Computed properties of V2GaO4 (Fd-3m)

This crystal was built from V2AlO4 (I41/amd) by replacing Al by Ga.

How was it computed?
Quantum ESPRESSO relaxed the cell in LDA, with GBRV 1.5 ultrasoft LDA pseudopotentials, cutoffs of 50 Ry for the orbitals and 400 Ry for the density, and Gaussian smearing of 0.1 eV. A copy was also relaxed with the machine-learned potential SevenNet-l3i5.

Computing times, on virtual CPUs of a shared server
Method | k-points | One run
LDA (Quantum ESPRESSO) | 7×7×7 | 2.4 min on 6 CPUs
SevenNet-l3i5 | n/a | 1.5 s on 1 CPU
One run is the wall time to compute the 14-atom cell from scratch, at fixed geometry with those k-points, plus any analysis of its bands, orbitals and charges, which differs between methods.

The density of states is a broadened average over interpolated bands, and can be 20% or more from the value at the Fermi level itself.

Where are the atoms?
{"space_group": "Fd-3m (No. 227, origin choice 1)", "abc_angstrom": [8.147, 8.147, 8.147], "angles": [90, 90, 90], "sites": [["O", "32e", 0.1285, 0.1285, 0.3715], ["Ga", "8b", 0, 0, 0.5], ["V", "16c", 0.125, 0.125, 0.125]]}

What does the calculation predict?
Method | Formation energy (eV/atom) | Volume per atom (Å³) | Density of states within 0.4 eV of E_F (states/eV per atom)
LDA | −2.296 | 9.65 | 0.66
SevenNet-l3i5 | n/a | 11.01 | n/a

It has no band gap in LDA, and the states at the Fermi level are mainly V d.

What is known of its stability?
At 0 K, SevenNet-l3i5 finds it unstable against strain.